Relaxed structures: ZrNbN2

In ZrNbN2, one N atom in 16 (next to 6 Nb) was replaced by C or Se. All runs used one cell of 32 atoms, in which the atoms and the lattice relaxed.

C substituting for N (next to 6 Nb) in ZrNbN2 (P-3m1), 1 in 16, relaxed in PBE (VASP):
{"group": "P-3m1", "cell": {"a": 6.18, "c": 11.039}, "sites": [["C", "1a", 0, 0, 0], ["N", "1b", 0, 0, 0.5], ["N", "2c", 0, 0, 0.2445], ["N", "3e", 0, 0.5, 0], ["N", "3f", 0, 0.5, 0.5], ["N", "6i", 0.002, 0.501, 0.2439], ["Nb", "2d", "1/3", "2/3", 0.1248], ["Nb", "6i", 0.1661, 0.3321, 0.8765], ["Zr", "2d", "1/3", "2/3", 0.6254], ["Zr", "6i", 0.1667, 0.3334, 0.3757]]}

Se substituting for N (next to 6 Nb) in ZrNbN2 (P-3m1), 1 in 16, relaxed in PBE (VASP):
{"group": "P-3m1", "cell": {"a": 6.249, "c": 11.243}, "sites": [["N", "1b", 0, 0, 0.5], ["N", "2c", 0, 0, 0.2513], ["N", "3e", 0, 0.5, 0], ["N", "3f", 0, 0.5, 0.5], ["N", "6i", 0.0058, 0.5029, 0.2479], ["Nb", "2d", "1/3", "2/3", 0.123], ["Nb", "6i", 0.177, 0.3541, 0.8637], ["Se", "1a", 0, 0, 0], ["Zr", "2d", "1/3", "2/3", 0.6185], ["Zr", "6i", 0.1661, 0.3322, 0.3783]]}
